Relaxed structures: Pt3Al

In Pt3Al, one Al atom in 8 was replaced by Fe, Zn or In. All runs used one cell of 32 atoms, in which the atoms and the lattice relaxed.

Fe substituting for Al in Pt3Al (Pm-3m), 1 in 8, spin-polarized, relaxed in PBE (Quantum ESPRESSO):
{"group": "Pm-3m", "cell": {"a": 7.832}, "sites": [["Al", "1b", 0.5, 0.5, 0.5], ["Al", "3c", 0, 0.5, 0.5], ["Al", "3d", 0, 0, 0.5], ["Fe", "1a", 0, 0, 0], ["Pt", "12i", 0, 0.2494, 0.2494], ["Pt", "12j", 0.2499, 0.2499, 0.5]]}

Zn substituting for Al in Pt3Al (Pm-3m), 1 in 8, relaxed in PBE (Quantum ESPRESSO):
{"group": "Pm-3m", "cell": {"a": 7.835}, "sites": [["Al", "1b", 0.5, 0.5, 0.5], ["Al", "3c", 0, 0.5, 0.5], ["Al", "3d", 0, 0, 0.5], ["Pt", "12i", 0, 0.2513, 0.2513], ["Pt", "12j", 0.2503, 0.2503, 0.5], ["Zn", "1a", 0, 0, 0]]}

In substituting for Al in Pt3Al (Pm-3m), 1 in 8, relaxed in PBE (Quantum ESPRESSO):
{"group": "Pm-3m", "cell": {"a": 7.867}, "sites": [["Al", "1b", 0.5, 0.5, 0.5], ["Al", "3c", 0, 0.5, 0.5], ["Al", "3d", 0, 0, 0.5], ["In", "1a", 0, 0, 0], ["Pt", "12i", 0, 0.2549, 0.2549], ["Pt", "12j", 0.2515, 0.2515, 0.5]]}
